Relaxed structures: Mo3Al

In Mo3Al, one Mo atom in 24 was replaced by Sn or Pb. All runs used one cell of 32 atoms, in which the atoms and the lattice relaxed.

Mo3Al (Pm-3n), relaxed in HSEsol:
{"group": "Pm-3n", "cell": {"a": 4.892}, "sites": [["Al", "2a", 0, 0, 0], ["Mo", "6d", 0, 0.25, 0.5]]}

Sn substituting for Mo in Mo3Al (Pm-3n), 1 in 24, relaxed in r2SCAN:
{"group": "I-4m2", "cell": {"a": 9.916, "c": 9.981}, "sites": [["Al", "8i", 0, 0.2462, 0.8771], ["Al", "8i", 0, 0.2492, 0.3737], ["Mo", "2a", 0, 0, 0], ["Mo", "2b", 0, 0, 0.5], ["Mo", "2c", 0, 0.5, 0.25], ["Mo", "4e", 0, 0, 0.2507], ["Mo", "4f", 0, 0.5, 0.0102], ["Mo", "16j", 0.1241, 0.2503, 0.1248], ["Mo", "16j", 0.1262, 0.2489, 0.6234], ["Sn", "2d", 0, 0.5, 0.75]]}

Sn substituting for Mo in Mo3Al (Pm-3n), 1 in 24, relaxed in PBEsol:
{"group": "I-4m2", "cell": {"a": 9.865, "c": 9.929}, "sites": [["Al", "8i", 0, 0.2461, 0.8774], ["Al", "8i", 0, 0.2492, 0.3738], ["Mo", "2a", 0, 0, 0], ["Mo", "2b", 0, 0, 0.5], ["Mo", "2c", 0, 0.5, 0.25], ["Mo", "4e", 0, 0, 0.2507], ["Mo", "4f", 0, 0.5, 0.0102], ["Mo", "16j", 0.1242, 0.2504, 0.1249], ["Mo", "16j", 0.1262, 0.2488, 0.6235], ["Sn", "2d", 0, 0.5, 0.75]]}

Sn substituting for Mo in Mo3Al (Pm-3n), 1 in 24, relaxed in HSE06:
{"group": "I-4m2", "cell": {"a": 9.865, "c": 9.931}, "sites": [["Al", "8i", 0, 0.2461, 0.8768], ["Al", "8i", 0, 0.2495, 0.3736], ["Mo", "2a", 0, 0, 0], ["Mo", "2b", 0, 0, 0.5], ["Mo", "2c", 0, 0.5, 0.25], ["Mo", "4e", 0, 0, 0.2509], ["Mo", "4f", 0, 0.5, 0.01], ["Mo", "16j", 0.1239, 0.2504, 0.1247], ["Mo", "16j", 0.1265, 0.2489, 0.6234], ["Sn", "2d", 0, 0.5, 0.75]]}

Sn substituting for Mo in Mo3Al (Pm-3n), 1 in 24, relaxed in HSEsol:
{"group": "I-4m2", "cell": {"a": 9.809, "c": 9.873}, "sites": [["Al", "8i", 0, 0.2462, 0.8768], ["Al", "8i", 0, 0.2494, 0.3736], ["Mo", "2a", 0, 0, 0], ["Mo", "2b", 0, 0, 0.5], ["Mo", "2c", 0, 0.5, 0.25], ["Mo", "4e", 0, 0, 0.2508], ["Mo", "4f", 0, 0.5, 0.0101], ["Mo", "16j", 0.1239, 0.2503, 0.1248], ["Mo", "16j", 0.1264, 0.249, 0.6233], ["Sn", "2d", 0, 0.5, 0.75]]}

Pb substituting for Mo in Mo3Al (Pm-3n), 1 in 24, relaxed in r2SCAN:
{"group": "I-4m2", "cell": {"a": 9.934, "c": 10.004}, "sites": [["Al", "8i", 0, 0.2442, 0.878], ["Al", "8i", 0, 0.2491, 0.3733], ["Mo", "2a", 0, 0, 0], ["Mo", "2b", 0, 0, 0.5], ["Mo", "2c", 0, 0.5, 0.25], ["Mo", "4e", 0, 0, 0.2509], ["Mo", "4f", 0, 0.5, 0.0129], ["Mo", "16j", 0.1241, 0.2503, 0.125], ["Mo", "16j", 0.1264, 0.2471, 0.6223], ["Pb", "2d", 0, 0.5, 0.75]]}

Pb substituting for Mo in Mo3Al (Pm-3n), 1 in 24, relaxed in PBEsol:
{"group": "I-4m2", "cell": {"a": 9.882, "c": 9.952}, "sites": [["Al", "8i", 0, 0.2441, 0.8783], ["Al", "8i", 0, 0.2492, 0.3734], ["Mo", "2a", 0, 0, 0], ["Mo", "2b", 0, 0, 0.5], ["Mo", "2c", 0, 0.5, 0.25], ["Mo", "4e", 0, 0, 0.2509], ["Mo", "4f", 0, 0.5, 0.0127], ["Mo", "16j", 0.1242, 0.2504, 0.125], ["Mo", "16j", 0.1263, 0.247, 0.6224], ["Pb", "2d", 0, 0.5, 0.75]]}

Pb substituting for Mo in Mo3Al (Pm-3n), 1 in 24, relaxed in HSE06:
{"group": "I-4m2", "cell": {"a": 9.883, "c": 9.949}, "sites": [["Al", "8i", 0, 0.2442, 0.8777], ["Al", "8i", 0, 0.2493, 0.3732], ["Mo", "2a", 0, 0, 0], ["Mo", "2b", 0, 0, 0.5], ["Mo", "2c", 0, 0.5, 0.25], ["Mo", "4e", 0, 0, 0.2511], ["Mo", "4f", 0, 0.5, 0.0128], ["Mo", "16j", 0.1239, 0.2504, 0.1249], ["Mo", "16j", 0.1266, 0.2472, 0.6223], ["Pb", "2d", 0, 0.5, 0.75]]}

Pb substituting for Mo in Mo3Al (Pm-3n), 1 in 24, relaxed in HSEsol:
{"group": "I-4m2", "cell": {"a": 9.825, "c": 9.894}, "sites": [["Al", "8i", 0, 0.2444, 0.8778], ["Al", "8i", 0, 0.2492, 0.3733], ["Mo", "2a", 0, 0, 0], ["Mo", "2b", 0, 0, 0.5], ["Mo", "2c", 0, 0.5, 0.25], ["Mo", "4e", 0, 0, 0.2511], ["Mo", "4f", 0, 0.5, 0.0129], ["Mo", "16j", 0.1239, 0.2503, 0.125], ["Mo", "16j", 0.1266, 0.2474, 0.6224], ["Pb", "2d", 0, 0.5, 0.75]]}
